Relaxed structures: TaV2Fe3

One point defect at a time was put into TaV2Fe3: V vacancy; Fe vacancy (4-fold site); Ta vacancy. The perfect cell has 24 atoms. Its lattice was held, and the atoms relaxed.

TaV2Fe3 (P4/mmm), relaxed in PBEsol:
{"group": "P4/mmm", "cell": {"a": 2.795, "c": 9.29}, "sites": [["Fe", "1d", 0.5, 0.5, 0.5], ["Fe", "2h", 0.5, 0.5, 0.205], ["Ta", "1a", 0, 0, 0], ["V", "2g", 0, 0, 0.3412]]}

A neutral V vacancy in TaV2Fe3 (P4/mmm), 24-atom cell, relaxed in r2SCAN:
{"group": "I4mm", "cell": {"a": 5.62, "c": 18.676}, "sites": [["Fe", "8c", 0.245, 0.245, 0.1023], ["Fe", "8c", 0.2489, 0.2489, 0.8993], ["Fe", "8c", 0.2497, 0.2497, 0.251], ["Ta", "2a", 0, 0, 0.5038], ["Ta", "2a", 0, 0, 0.9985], ["Ta", "4b", 0, 0.5, 0.0014], ["V", "2a", 0, 0, 0.3276], ["V", "2a", 0, 0, 0.6669], ["V", "2a", 0, 0, 0.8232], ["V", "4b", 0, 0.5, 0.17], ["V", "4b", 0, 0.5, 0.3281]]}

A neutral V vacancy in TaV2Fe3 (P4/mmm), 24-atom cell, relaxed in PBEsol:
{"group": "I4mm", "cell": {"a": 5.59, "c": 18.581}, "sites": [["Fe", "8c", 0.2419, 0.2419, 0.1028], ["Fe", "8c", 0.2479, 0.2479, 0.2505], ["Fe", "8c", 0.2487, 0.2487, 0.8996], ["Ta", "2a", 0, 0, 0.5036], ["Ta", "2a", 0, 0, 0.9971], ["Ta", "4b", 0, 0.5, 0.0019], ["V", "2a", 0, 0, 0.3283], ["V", "2a", 0, 0, 0.6659], ["V", "2a", 0, 0, 0.8217], ["V", "4b", 0, 0.5, 0.1704], ["V", "4b", 0, 0.5, 0.3282]]}

A neutral Fe vacancy (4-fold site) in TaV2Fe3 (P4/mmm), 24-atom cell, spin-polarized, relaxed in r2SCAN (doubtful):
{"group": "I4mm", "cell": {"a": 5.62, "c": 18.676}, "sites": [["Fe", "2a", 0, 0, 0.1553], ["Fe", "2a", 0, 0, 0.5], ["Fe", "2a", 0, 0, 0.6544], ["Fe", "2a", 0, 0, 0.8455], ["Fe", "2a", 0, 0, 0.9944], ["Fe", "4b", 0, 0.5, 0.1547], ["Fe", "4b", 0, 0.5, 0.3459], ["Fe", "4b", 0, 0.5, 0.4993], ["Ta", "8c", 0.2479, 0.2479, 0.252], ["V", "8c", 0.2448, 0.2448, 0.418], ["V", "8c", 0.2491, 0.2491, 0.0794]]}

A neutral Fe vacancy (4-fold site) in TaV2Fe3 (P4/mmm), 24-atom cell, spin-polarized, relaxed in PBEsol:
{"group": "I4mm", "cell": {"a": 5.59, "c": 18.581}, "sites": [["Fe", "2a", 0, 0, 0.153], ["Fe", "2a", 0, 0, 0.4995], ["Fe", "2a", 0, 0, 0.6474], ["Fe", "2a", 0, 0, 0.852], ["Fe", "2a", 0, 0, 0.9968], ["Fe", "4b", 0, 0.5, 0.0002], ["Fe", "4b", 0, 0.5, 0.1483], ["Fe", "4b", 0, 0.5, 0.3533], ["Ta", "8c", 0.2477, 0.2477, 0.7514], ["V", "8c", 0.2432, 0.2432, 0.4183], ["V", "8c", 0.2489, 0.2489, 0.0791]]}

A neutral Ta vacancy in TaV2Fe3 (P4/mmm), 24-atom cell, spin-polarized, relaxed in r2SCAN (doubtful):
{"group": "I4/mmm", "cell": {"a": 5.62, "c": 18.676}, "sites": [["Fe", "8f", 0.25, 0.25, 0.25], ["Fe", "16m", 0.2435, 0.2435, 0.0924], ["Ta", "2b", 0, 0, 0.5], ["Ta", "4c", 0, 0.5, 0], ["V", "4e", 0, 0, 0.1702], ["V", "4e", 0, 0, 0.3326], ["V", "8g", 0, 0.5, 0.1696]]}

A neutral Ta vacancy in TaV2Fe3 (P4/mmm), 24-atom cell, spin-polarized, relaxed in PBEsol:
{"group": "I4/mmm", "cell": {"a": 5.59, "c": 18.581}, "sites": [["Fe", "8f", 0.25, 0.25, 0.25], ["Fe", "16m", 0.2497, 0.2497, 0.4012], ["Ta", "2b", 0, 0, 0.5], ["Ta", "4c", 0, 0.5, 0], ["V", "4e", 0, 0, 0.17], ["V", "4e", 0, 0, 0.3314], ["V", "8g", 0, 0.5, 0.1695]]}
